Crystal record: RhNi3Ag2 (Amm2)

This crystal was modelled from RhCo3Ag2 (Amm2; itself made from Co by substitution) by replacing Co by Ni.

How was it computed?
The geometry is from r2SCAN (500 eV cutoff) under symmetry constraints. Values from the hybrid HSE06 follow a separate relaxation.

Computing times, on virtual CPUs of a shared AMD EPYC server
Method | k-points | One run
r2SCAN | 9×9×9 | 3.7 min on 2 CPUs
r2SCAN+rVV10 | 9×9×9 | 3.5 min on 1 CPU
HISS | 7×7×7 | 6.9 min on 8 CPUs
HSE06 | 7×7×7 | 6.6 min on 12 CPUs
PBEsol+DMFT (w2dynamics) | 10×10×10 | not given
One run is the wall time to compute the 6-atom cell from scratch, at fixed geometry with those k-points, plus any analysis of its bands, orbitals and charges, which differs between methods. DMFT's k-points and times are for primitive cells, which can have fewer atoms, and one run covers its bands and all the iterations of its loop.

A machine-learned potential finds that this structure, once disturbed, distorts and gains at least 68 meV per atom. r2SCAN tends to overstate a metal's moments. HSE06 tends to make a metal's bands too wide and its moments too large, so a GGA is often nearer to measurement. The density of states is a broadened average over interpolated bands, and can be 20% or more from the value at the Fermi level itself. Bulk RhNi3Ag2 was computed with parallel spins. At its relaxed geometry under PBEsol, one antiparallel start ends about 20 meV per magnetic atom higher, and no other order was tried. That test may not hold for r2SCAN, which finds much larger moments.

Where are the atoms?
The crystal is orthorhombic (Amm2). Its primitive cell in JSON:
{"lattice_angstrom": [[4.3315, 0.0, 0.0], [0.0, 3.9485, 2.3498], [0.0, -3.9485, 2.3498]], "species": ["Ni", "Ni", "Ni", "Rh", "Ag", "Ag"], "fractional": [[0.0, 0.0078, 0.3222], [0.0, 0.3222, 0.0078], [0.5, 0.996, 0.996], [0.0, 0.7018, 0.7018], [0.5, 0.3164, 0.6558], [0.5, 0.6558, 0.3164]]}

What is known of its stability?
At 0 K, the machine-learned potential PET-OMat-S finds it unstable, with imaginary vibration in a supercell of 48 atoms (down to 51i cm⁻¹). In r2SCAN it is unstable against its elements.

What does the calculation predict?
Formation energy (eV/atom): r2SCAN gives 0.282, HSE06 gives 0.095
Spin moment per atom (μB): r2SCAN gives 0.47, HSE06 gives 0.50
Volume per atom (Å³): r2SCAN gives 13.40, HSE06 gives 14.27
Density of states at E_F (states/eV per atom): r2SCAN gives 1.08, HSE06 gives 0.28

It has no band gap in r2SCAN, and the states at the Fermi level are mainly Ni d and Rh d. It has none in HISS or HSE06 either. PBEsol in a DFT program disagrees on the density of states at E_F, giving 1.44 states/eV per atom. Dynamical mean-field theory (PBEsol+DMFT in w2dynamics; U = 8.5 eV and J = 0.93 eV on Ni d; U = 4.5 eV and J = 0.67 eV on Rh d) describes the paramagnet at 600 K. Such results depend on U and J. The paramagnet is a Fermi liquid. It has a mass enhancement of 2.5 and no large unscreened d moment.